Relaxed structures: CdHgBe2S4

Films of CdHgBe2S4 with (11-20) faces were cut to different thicknesses. Each has the bulk's composition, and bare surfaces. Indices refer to the conventional cell of the ordered crystal (P3m1). The in-plane lattice was held at the bulk's, and all atoms relaxed.

The (11-20) surface of CdHgBe2S4 (P3m1), 3.7 Å film, relaxed in PBEsol:
16
Lattice="12.7495 0 0 0 6.461 0 0 0 14.8651" pbc="T T F"
S 7.372 1.233 6.088
S 10.885 3.295 6.146
S 3.766 3.347 6.701
S 0.883 5.157 6.847
Be 12.684 3.397 7.043
Hg 9.615 1.332 7.067
Cd 6.15 3.055 7.188
Be 2.83 5.029 7.311
Be 2.83 1.798 7.554
Cd 6.15 6.286 7.677
Be 12.684 0.166 7.822
Hg 9.615 4.562 7.798
S 0.883 1.927 8.018
S 3.766 0.116 8.164
S 10.885 0.064 8.719
S 7.372 4.464 8.777

The (11-20) surface of CdHgBe2S4 (P3m1), 5.6 Å film, relaxed in PBEsol:
24
Lattice="12.7495 0 0 0 6.461 0 0 0 16.7303" pbc="T T F"
S 7.206 0.871 6.124
S 10.969 3.41 6.115
Hg 9.492 1.532 6.562
S 3.57 3.232 6.597
Cd 5.986 2.923 6.705
S 0.881 5.337 6.668
Be 0.044 3.486 6.966
Be 2.829 5.068 7.085
S 3.734 0.016 8.365
S 10.808 0.168 8.365
S 0.817 2.12 8.365
Be 2.962 2.233 8.365
S 7.418 4.151 8.365
Hg 10.059 4.268 8.365
Be 0.156 6.423 8.365
Cd 6.4 6.434 8.365
Be 2.829 5.068 9.646
Be 0.044 3.486 9.764
Cd 5.986 2.923 10.025
S 3.57 3.232 10.134
S 0.881 5.337 10.062
Hg 9.492 1.532 10.168
S 7.206 0.871 10.606
S 10.969 3.41 10.615

The (11-20) surface of CdHgBe2S4 (P3m1), 7.5 Å film, relaxed in PBEsol:
32
Lattice="12.7495 0 0 0 6.461 0 0 0 18.5954" pbc="T T F"
S 7.184 0.924 5.989
S 11.042 3.353 6.011
Hg 9.453 1.582 6.484
Cd 5.943 2.905 6.744
S 3.539 3.236 6.684
S 0.878 5.301 6.805
Be 0.024 3.454 7.057
Be 2.807 5.046 7.267
Hg 9.939 4.281 8.106
Cd 6.316 6.455 8.171
S 10.789 0.161 8.267
S 7.356 4.195 8.309
S 3.712 0.034 8.431
S 0.808 2.118 8.424
Be 2.959 2.184 8.386
Be 0.123 6.458 8.377
Be 0.123 3.227 10.218
S 3.712 3.264 10.165
S 0.808 5.349 10.171
Be 2.959 5.415 10.21
S 7.356 0.964 10.286
S 10.789 3.391 10.329
Cd 6.316 3.225 10.424
Hg 9.939 1.051 10.49
Be 2.807 1.816 11.328
Be 0.024 0.223 11.538
S 0.878 2.071 11.79
S 3.539 0.006 11.911
Cd 5.943 6.136 11.851
Hg 9.453 4.813 12.111
S 11.042 0.122 12.584
S 7.184 4.155 12.607

The (11-20) surface of CdHgBe2S4 (P3m1), 9.3 Å film, relaxed in PBEsol:
40
Lattice="12.7495 0 0 0 6.461 0 0 0 20.4605" pbc="T T F"
S 7.171 0.909 5.931
S 11.099 3.328 5.99
Hg 9.421 1.637 6.365
Cd 5.919 2.881 6.669
S 3.521 3.221 6.754
S 0.875 5.283 6.864
Be 0.036 3.429 7.118
Be 2.797 5.034 7.332
S 10.807 0.172 8.136
Hg 9.95 4.313 8.058
Cd 6.274 6.45 8.132
S 7.368 4.215 8.165
Be 0.126 6.439 8.449
S 3.697 0.036 8.49
S 0.816 2.104 8.513
Be 2.951 2.188 8.482
S 7.206 1.006 10.23
Hg 9.725 0.969 10.23
Be 0.137 3.242 10.23
S 3.652 3.268 10.23
Cd 6.226 3.319 10.23
S 10.809 3.311 10.23
S 0.799 5.404 10.23
Be 2.971 5.422 10.23
S 0.816 2.104 11.948
S 3.697 0.036 11.97
Be 2.951 2.188 11.978
Be 0.126 6.439 12.012
S 10.807 0.172 12.325
S 7.368 4.215 12.295
Cd 6.274 6.45 12.328
Hg 9.95 4.313 12.403
Be 2.797 5.034 13.128
Be 0.036 3.429 13.343
S 0.875 5.283 13.596
S 3.521 3.221 13.707
Cd 5.919 2.881 13.792
Hg 9.421 1.637 14.095
S 7.171 0.909 14.529
S 11.099 3.328 14.471
